Relaxed structures: Nb2Cr3Fe

In Nb2Cr3Fe, every Nb atom was replaced by V, Mo or Ta. Each began in the structure of Nb2Cr3Fe, and the atoms and the lattice relaxed within its symmetry.

V2Cr3Fe (R-3m), relaxed in r2SCAN (VASP):
{"group": "R-3m", "cell": {"a": 4.614, "c": 11.671}, "sites": [["Cr", "9d", 0, 0.5, 0.5], ["Fe", "3a", 0, 0, 0], ["V", "6c", 0, 0, 0.3723]]}

Ta2Cr3Fe (R-3m), spin-polarized, relaxed in PBEsol (VASP):
{"group": "R-3m", "cell": {"a": 4.758, "c": 12.069}, "sites": [["Cr", "9d", 0, 0.5, 0.5], ["Fe", "3a", 0, 0, 0], ["Ta", "6c", 0, 0, 0.375]]}

Mo2Cr3Fe (R-3m), held on the lattice of Nb2Cr3Fe, spin-polarized, relaxed in PBEsol (VASP):
{"group": "R-3m", "cell": {"a": 4.757, "c": 12.117}, "sites": [["Cr", "9d", 0, 0.5, 0.5], ["Fe", "3a", 0, 0, 0], ["Mo", "6c", 0, 0, 0.3756]]}

Mo2Cr3Fe (R-3m), held on the lattice of Nb2Cr3Fe, spin-polarized, relaxed in r2SCAN (VASP) (doubtful):
{"group": "R-3m", "cell": {"a": 4.792, "c": 12.363}, "sites": [["Cr", "9d", 0, 0.5, 0.5], ["Fe", "3a", 0, 0, 0], ["Mo", "6c", 0, 0, 0.377]]}
